Relaxed structures: CrAl3

Films of CrAl3 with (0001) faces were cut to different thicknesses. Each has the bulk's composition, and bare surfaces. The in-plane lattice was held at the bulk's, and all atoms relaxed.

CrAl3 (P63/mmc), spin-polarized, relaxed in PBEsol (VASP):
{"group": "P6_3/mmc", "cell": {"a": 5.413, "c": 4.537}, "sites": [["Al", "6h", 0.1694, 0.3389, 0.75], ["Cr", "2c", "1/3", "2/3", 0.25]]}

CrAl3 (P63/mmc), spin-polarized, relaxed in LDA (our DFT code):
{"group": "P6_3/mmc", "cell": {"a": 5.351, "c": 4.463}, "sites": [["Al", "6h", 0.1699, 0.3399, 0.75], ["Cr", "2c", "1/3", "2/3", 0.25]]}

CrAl3 (P63/mmc), spin-polarized, relaxed in r2SCAN (our DFT code) (doubtful):
{"group": "P6_3/mmc", "cell": {"a": 5.495, "c": 4.545}, "sites": [["Al", "6h", 0.1677, 0.3354, 0.75], ["Cr", "2c", "1/3", "2/3", 0.25]]}

CrAl3 (P63/mmc), spin-polarized, relaxed in TM (VASP):
{"group": "P6_3/mmc", "cell": {"a": 5.409, "c": 4.529}, "sites": [["Al", "6h", 0.1692, 0.3383, 0.75], ["Cr", "2c", "1/3", "2/3", 0.25]]}

The (0001) surface of CrAl3 (P63/mmc), 4.5 Å film, spin-polarized, relaxed in PBEsol (VASP):
8
Lattice="5.4129 0 0 -2.7064 4.6877 0 0 0 15.2683" pbc="T T F"
Al 1.335 0.771 6.376
Al 4.077 0.771 6.376
Al 2.706 3.146 6.376
Cr 0 3.125 6.776
Cr 2.706 1.563 8.492
Al 0 1.542 8.893
Al -1.371 3.917 8.893
Al 1.371 3.917 8.893

The (0001) surface of CrAl3 (P63/mmc), 4.5 Å film, spin-polarized, relaxed in LDA (our DFT code) (doubtful):
8
Lattice="5.3507 0 0 -2.6753 4.6338 0 0 0 15.2683" pbc="T T F"
Al 1.338 0.772 6.417
Al 4.013 0.772 6.417
Al 2.675 3.089 6.417
Cr 0 3.089 6.821
Cr 2.675 1.545 8.448
Al 0 1.545 8.852
Al -1.338 3.862 8.852
Al 1.338 3.862 8.852

The (0001) surface of CrAl3 (P63/mmc), 4.5 Å film, spin-polarized, relaxed in r2SCAN (our DFT code) (doubtful):
8
Lattice="5.4955 0 0 -2.7477 4.7592 0 0 0 15.2683" pbc="T T F"
Al 1.375 0.794 6.44
Al 4.12 0.794 6.44
Al 2.748 3.172 6.44
Cr 0 3.173 6.484
Al 0 1.588 8.828
Cr 2.748 1.586 8.784
Al -1.373 3.965 8.828
Al 1.373 3.965 8.828

The (0001) surface of CrAl3 (P63/mmc), 4.5 Å film, spin-polarized, relaxed in TM (VASP) (doubtful):
8
Lattice="5.4091 0 0 -2.7045 4.6844 0 0 0 15.2683" pbc="T T F"
Al 1.354 0.782 6.448
Al 4.055 0.782 6.448
Al 2.705 3.121 6.448
Cr 0 3.123 6.524
Cr 2.705 1.561 8.744
Al 0 1.563 8.82
Al -1.351 3.903 8.82
Al 1.351 3.903 8.82

The (0001) surface of CrAl3 (P63/mmc), 6.8 Å film, spin-polarized, relaxed in PBEsol (VASP):
12
Lattice="5.4129 0 0 -2.7064 4.6877 0 0 0 17.5365" pbc="T T F"
Al 1.368 0.79 6.415
Al 4.045 0.79 6.415
Al 2.706 3.108 6.415
Cr 0 3.125 6.724
Al 0 1.545 8.768
Cr 2.706 1.563 8.768
Al -1.368 3.915 8.768
Al 1.368 3.915 8.768
Cr 0 3.125 10.813
Al 1.368 0.79 11.121
Al 4.045 0.79 11.121
Al 2.706 3.108 11.121

The (0001) surface of CrAl3 (P63/mmc), 6.8 Å film, spin-polarized, relaxed in LDA (our DFT code):
12
Lattice="5.3507 0 0 -2.6753 4.6338 0 0 0 17.5365" pbc="T T F"
Al 1.354 0.782 6.438
Al 3.997 0.782 6.438
Al 2.675 3.07 6.438
Cr 0 3.089 6.768
Al 0 1.528 8.768
Cr 2.675 1.545 8.768
Al -1.352 3.87 8.768
Al 1.352 3.87 8.768
Cr 0 3.089 10.768
Al 1.354 0.782 11.099
Al 3.997 0.782 11.099
Al 2.675 3.07 11.099

The (0001) surface of CrAl3 (P63/mmc), 6.8 Å film, spin-polarized, relaxed in r2SCAN (our DFT code) (doubtful):
12
Lattice="5.4955 0 0 -2.7477 4.7592 0 0 0 17.5365" pbc="T T F"
Al 1.381 0.797 6.427
Al 4.114 0.797 6.427
Al 2.748 3.164 6.427
Cr 0 3.173 6.557
Al 0 1.581 8.768
Cr 2.748 1.586 8.768
Al -1.379 3.969 8.768
Al 1.379 3.969 8.768
Cr 0 3.173 10.98
Al 1.381 0.797 11.109
Al 4.114 0.797 11.109
Al 2.748 3.164 11.109

The (0001) surface of CrAl3 (P63/mmc), 9.1 Å film, spin-polarized, relaxed in PBEsol (VASP):
16
Lattice="5.4129 0 0 -2.7064 4.6877 0 0 0 19.8048" pbc="T T F"
Al 1.362 0.786 6.389
Al 4.051 0.786 6.389
Al 2.706 3.115 6.389
Cr 0 3.125 6.772
Cr 2.706 1.563 8.716
Al 0 1.567 8.79
Al -1.349 3.904 8.79
Al 1.349 3.904 8.79
Al 1.357 0.784 11.015
Al 4.055 0.784 11.015
Al 2.706 3.12 11.015
Cr 0 3.125 11.089
Cr 2.706 1.563 13.032
Al 0 1.573 13.416
Al -1.344 3.901 13.416
Al 1.344 3.901 13.416

The (0001) surface of CrAl3 (P63/mmc), 9.1 Å film, spin-polarized, relaxed in LDA (our DFT code) (doubtful):
16
Lattice="5.3507 0 0 -2.6753 4.6338 0 0 0 19.8048" pbc="T T F"
Al 1.347 0.778 6.405
Al 4.004 0.778 6.405
Al 2.675 3.079 6.405
Cr 0 3.089 6.844
Cr 2.675 1.545 8.639
Al 0 1.567 8.816
Al -1.318 3.85 8.816
Al 1.318 3.85 8.816
Al 1.357 0.784 10.989
Al 3.993 0.784 10.989
Al 2.675 3.067 10.989
Cr 0 3.089 11.165
Cr 2.675 1.545 12.961
Al 0 1.555 13.4
Al -1.329 3.856 13.4
Al 1.329 3.856 13.4

The (0001) surface of CrAl3 (P63/mmc), 9.1 Å film, spin-polarized, relaxed in r2SCAN (our DFT code) (doubtful):
16
Lattice="5.4955 0 0 -2.7477 4.7592 0 0 0 19.8048" pbc="T T F"
Al 1.395 0.805 6.411
Al 4.101 0.805 6.411
Al 2.748 3.149 6.411
Cr 0 3.173 6.554
Al 0 1.581 8.742
Al -1.378 3.969 8.742
Al 1.378 3.969 8.742
Cr 2.748 1.586 8.849
Cr 0 3.173 10.956
Al 1.369 0.791 11.063
Al 4.126 0.791 11.063
Al 2.748 3.178 11.063
Cr 2.748 1.586 13.251
Al 0 1.611 13.394
Al -1.353 3.954 13.394
Al 1.353 3.954 13.394

The (0001) surface of CrAl3 (P63/mmc), 9.1 Å film, spin-polarized, relaxed in TM (VASP):
16
Lattice="5.4091 0 0 -2.7045 4.6844 0 0 0 19.8048" pbc="T T F"
Al 1.366 0.789 6.415
Al 4.043 0.789 6.415
Al 2.705 3.107 6.415
Cr 0 3.123 6.701
Al 0 1.555 8.766
Cr 2.705 1.561 8.843
Al -1.358 3.907 8.766
Al 1.358 3.907 8.766
Al 1.347 0.778 11.039
Al 4.062 0.778 11.039
Cr 0 3.123 10.962
Al 2.705 3.129 11.039
Cr 2.705 1.561 13.104
Al 0 1.578 13.389
Al -1.338 3.895 13.389
Al 1.338 3.895 13.389
